Crystal record: Y2SnGe (Amm2)

Y2SnGe was built from YGe (Cmcm) by making a 1 + 1 superlattice of Ge and Sn (001) planes.

Our DFT code relaxed the cell in r2SCAN, with our DFT code's soft PAW datasets, plane waves to 500 eV, Gaussian smearing of 0.1 eV. A copy was also relaxed with the hybrid HSE06 (our DFT code), PBEsol (our DFT code) and the machine-learned potential MACE-MPA-0.

Computing times, on virtual CPUs of a shared AMD EPYC server
Method | k-points | One run
r2SCAN (our DFT code) | 9×9×9 | 69 s on 1 CPU
r2SCAN (VASP) | 9×9×9 | not given
PBEsol (our DFT code) | 9×9×9 | 48 s on 1 CPU
r2SCAN+D3(BJ) (our DFT code) | 9×9×9 | 3.9 min on 1 CPU
r2SCAN-L (VASP) | 9×9×9 | not given
HSE06 (our DFT code) | 9×9×9 | 69 s on 8 CPUs
MACE-MPA-0 | n/a | under 1 s on 1 CPU
One run is the wall time to compute the 4-atom cell from scratch, at fixed geometry with those k-points, plus any analysis of its bands, orbitals and charges, which differs between methods.

HSE06 tends to make a metal's bands too wide and its moments too large, so a GGA is often nearer to measurement. The density of states is a broadened average over interpolated bands, and can be 20% or more from the value at the Fermi level itself.

data_Y2SnGe
_symmetry_space_group_name_H-M 'Amm2'
_symmetry_Int_Tables_number 38
_cell_length_a 4.113
_cell_length_b 4.407
_cell_length_c 11.106
_cell_angle_alpha 90
_cell_angle_beta 90
_cell_angle_gamma 90
loop_
_atom_site_label
_atom_site_fract_x
_atom_site_fract_y
_atom_site_fract_z
Sn1 0.5 0 0.5854
Ge1 0 0 0.4075
Y1 0.5 0 0.8653
Y2 0 0 0.1418

Property | Method and value
Formation energy (eV/atom) | r2SCAN gives −0.906, HSE06 gives −0.910, PBEsol gives −0.884, MACE-MPA-0 gives −0.814
Volume per atom (Å³) | r2SCAN gives 25.16, HSE06 gives 25.02, PBEsol gives 24.33, MACE-MPA-0 gives 25.40
Bulk modulus (GPa) | PBEsol gives 79, MACE-MPA-0 gives 69
Density of states within 0.4 eV of E_F (states/eV per atom) | r2SCAN gives 0.48, HSE06 gives 0.41, PBEsol gives 0.53
Shear modulus (GPa) | PBEsol gives 47, MACE-MPA-0 gives 44
Debye temperature from elasticity (K) | PBEsol gives 313, MACE-MPA-0 gives 304

It has no band gap in r2SCAN, and the states at the Fermi level are mainly Y d. It has none in HSE06 either. RPA@r2SCAN in the program VASP has no result, as it didn't converge within the allowed steps.

At 0 K, PBEsol finds no imaginary vibration at the zone centre.